Relaxed structures: SrCa3F8

A uniaxial stress strained SrCa3F8 along [111]. Positive strain is tensile. The atoms and the rest of the lattice relaxed, so that the only stress is the imposed one.

SrCa3F8 (Pm-3m), +1% uniaxial strain along [111], relaxed in PBEsol (VASP):
{"group": "R-3m", "cell": {"a": 7.775, "c": 9.649}, "sites": [["Ca", "9e", 0, 0.5, 0], ["F", "6c", 0, 0, 0.2548], ["F", "18h", 0.0084, 0.5042, 0.2476], ["Sr", "3a", 0, 0, 0]]}

SrCa3F8 (Pm-3m), +2% uniaxial strain along [111], relaxed in PBEsol (VASP):
{"group": "R-3m", "cell": {"a": 7.75, "c": 9.744}, "sites": [["Ca", "9e", 0, 0.5, 0], ["F", "6c", 0, 0, 0.2537], ["F", "18h", 0.0089, 0.5044, 0.2474], ["Sr", "3a", 0, 0, 0]]}

SrCa3F8 (Pm-3m), +3% uniaxial strain along [111], relaxed in PBEsol (VASP):
{"group": "R-3m", "cell": {"a": 7.726, "c": 9.84}, "sites": [["Ca", "9e", 0, 0.5, 0], ["F", "6c", 0, 0, 0.2526], ["F", "18h", 0.0093, 0.5047, 0.2473], ["Sr", "3a", 0, 0, 0]]}

SrCa3F8 (Pm-3m), +3% uniaxial strain along [111], other dimensions held, relaxed in PBEsol (VASP):
{"group": "R-3m", "cell": {"a": 7.8, "c": 9.84}, "sites": [["Ca", "9e", 0, 0.5, 0], ["F", "6c", 0, 0, 0.2532], ["F", "18h", 0.009, 0.5045, 0.2477], ["Sr", "3a", 0, 0, 0]]}
